Relaxed structures: VWRhPt

In VWRhPt, one W atom in 8 was replaced by Fe, Ta or Re. All runs used one cell of 32 atoms, in which the atoms and the lattice relaxed.

VWRhPt (Pmmm), relaxed in HISS:
{"group": "Pmmm", "cell": {"a": 3.771, "b": 3.816, "c": 3.894}, "sites": [["Pt", "1d", 0.5, 0, 0.5], ["Rh", "1g", 0, 0.5, 0.5], ["V", "1a", 0, 0, 0], ["W", "1f", 0.5, 0.5, 0]]}

Fe substituting for W in VWRhPt (Pmmm), 1 in 8, spin-polarized, relaxed in r2SCAN (doubtful):
{"group": "Fmmm", "cell": {"a": 7.773, "b": 15.229, "c": 15.389}, "sites": [["Fe", "4a", 0, 0, 0], ["Pt", "16j", 0.25, 0.25, 0.1252], ["Pt", "16n", 0.248, 0, 0.1245], ["Rh", "16k", 0.25, 0.1251, 0.25], ["Rh", "16o", 0.2491, 0.1248, 0], ["V", "16m", 0, 0.125, 0.3749], ["V", "16m", 0, 0.1254, 0.1252], ["W", "4b", 0, 0, 0.5], ["W", "8c", 0, 0.25, 0.25], ["W", "8h", 0, 0.2471, 0.5], ["W", "8i", 0, 0, 0.252]]}

Fe substituting for W in VWRhPt (Pmmm), 1 in 8, spin-polarized, relaxed in PBEsol:
{"group": "Fmmm", "cell": {"a": 7.735, "b": 15.134, "c": 15.286}, "sites": [["Fe", "4a", 0, 0, 0], ["Pt", "16j", 0.25, 0.25, 0.1252], ["Pt", "16n", 0.247, 0, 0.1241], ["Rh", "16k", 0.25, 0.125, 0.25], ["Rh", "16o", 0.2481, 0.1245, 0], ["V", "16m", 0, 0.1245, 0.1241], ["V", "16m", 0, 0.125, 0.3749], ["W", "4b", 0, 0, 0.5], ["W", "8c", 0, 0.25, 0.25], ["W", "8h", 0, 0.2474, 0.5], ["W", "8i", 0, 0, 0.2521]]}

Ta substituting for W in VWRhPt (Pmmm), 1 in 8, relaxed in r2SCAN:
{"group": "Fmmm", "cell": {"a": 7.823, "b": 15.216, "c": 15.435}, "sites": [["Pt", "16j", 0.25, 0.25, 0.125], ["Pt", "16n", 0.2491, 0, 0.3745], ["Rh", "16k", 0.25, 0.125, 0.25], ["Rh", "16o", 0.248, 0.1257, 0.5], ["Ta", "4a", 0, 0, 0], ["V", "16m", 0, 0.1251, 0.3749], ["V", "16m", 0, 0.127, 0.1275], ["W", "4b", 0, 0, 0.5], ["W", "8c", 0, 0.25, 0.25], ["W", "8h", 0, 0.2487, 0], ["W", "8i", 0, 0, 0.2491]]}

Ta substituting for W in VWRhPt (Pmmm), 1 in 8, relaxed in PBEsol:
{"group": "Fmmm", "cell": {"a": 7.785, "b": 15.144, "c": 15.36}, "sites": [["Pt", "16j", 0.25, 0.25, 0.125], ["Pt", "16n", 0.2489, 0, 0.1255], ["Rh", "16k", 0.25, 0.125, 0.25], ["Rh", "16o", 0.2479, 0.1257, 0], ["Ta", "4b", 0, 0, 0.5], ["V", "16m", 0, 0.1251, 0.1251], ["V", "16m", 0, 0.1269, 0.3726], ["W", "4a", 0, 0, 0], ["W", "8c", 0, 0.25, 0.25], ["W", "8h", 0, 0.2487, 0.5], ["W", "8i", 0, 0, 0.2509]]}

Re substituting for W in VWRhPt (Pmmm), 1 in 8, relaxed in r2SCAN:
{"group": "Fmmm", "cell": {"a": 7.831, "b": 15.173, "c": 15.357}, "sites": [["Pt", "16j", 0.25, 0.25, 0.125], ["Pt", "16n", 0.2498, 0, 0.1247], ["Re", "4a", 0, 0, 0], ["Rh", "16k", 0.25, 0.125, 0.25], ["Rh", "16o", 0.2494, 0.1246, 0], ["V", "16m", 0, 0.1237, 0.1233], ["V", "16m", 0, 0.1251, 0.3748], ["W", "4b", 0, 0, 0.5], ["W", "8c", 0, 0.25, 0.25], ["W", "8h", 0, 0.2486, 0.5], ["W", "8i", 0, 0, 0.251]]}

Re substituting for W in VWRhPt (Pmmm), 1 in 8, relaxed in PBEsol:
{"group": "Fmmm", "cell": {"a": 7.79, "b": 15.103, "c": 15.291}, "sites": [["Pt", "16j", 0.25, 0.25, 0.125], ["Pt", "16n", 0.2496, 0, 0.1247], ["Re", "4a", 0, 0, 0], ["Rh", "16k", 0.25, 0.125, 0.25], ["Rh", "16o", 0.2493, 0.1246, 0], ["V", "16m", 0, 0.1237, 0.1234], ["V", "16m", 0, 0.1251, 0.3749], ["W", "4b", 0, 0, 0.5], ["W", "8c", 0, 0.25, 0.25], ["W", "8h", 0, 0.2488, 0.5], ["W", "8i", 0, 0, 0.2509]]}

Re substituting for W in VWRhPt (Pmmm), 1 in 8, relaxed in HSE06:
{"group": "Fmmm", "cell": {"a": 7.809, "b": 15.108, "c": 15.276}, "sites": [["Pt", "16j", 0.25, 0.25, 0.125], ["Pt", "16n", 0.2498, 0, 0.1246], ["Re", "4a", 0, 0, 0], ["Rh", "16k", 0.25, 0.125, 0.25], ["Rh", "16o", 0.2493, 0.1246, 0], ["V", "16m", 0, 0.1236, 0.1232], ["V", "16m", 0, 0.1252, 0.3748], ["W", "4b", 0, 0, 0.5], ["W", "8c", 0, 0.25, 0.25], ["W", "8h", 0, 0.2486, 0.5], ["W", "8i", 0, 0, 0.2509]]}

Re substituting for W in VWRhPt (Pmmm), 1 in 8, relaxed in HISS:
{"group": "Fmmm", "cell": {"a": 7.795, "b": 15.062, "c": 15.226}, "sites": [["Pt", "16j", 0.25, 0.25, 0.125], ["Pt", "16n", 0.25, 0, 0.3754], ["Re", "4b", 0, 0, 0.5], ["Rh", "16k", 0.25, 0.1249, 0.25], ["Rh", "16o", 0.2494, 0.1245, 0.5], ["V", "16m", 0, 0.1237, 0.3768], ["V", "16m", 0, 0.1252, 0.1252], ["W", "4a", 0, 0, 0], ["W", "8c", 0, 0.25, 0.25], ["W", "8h", 0, 0.2487, 0], ["W", "8i", 0, 0, 0.2492]]}
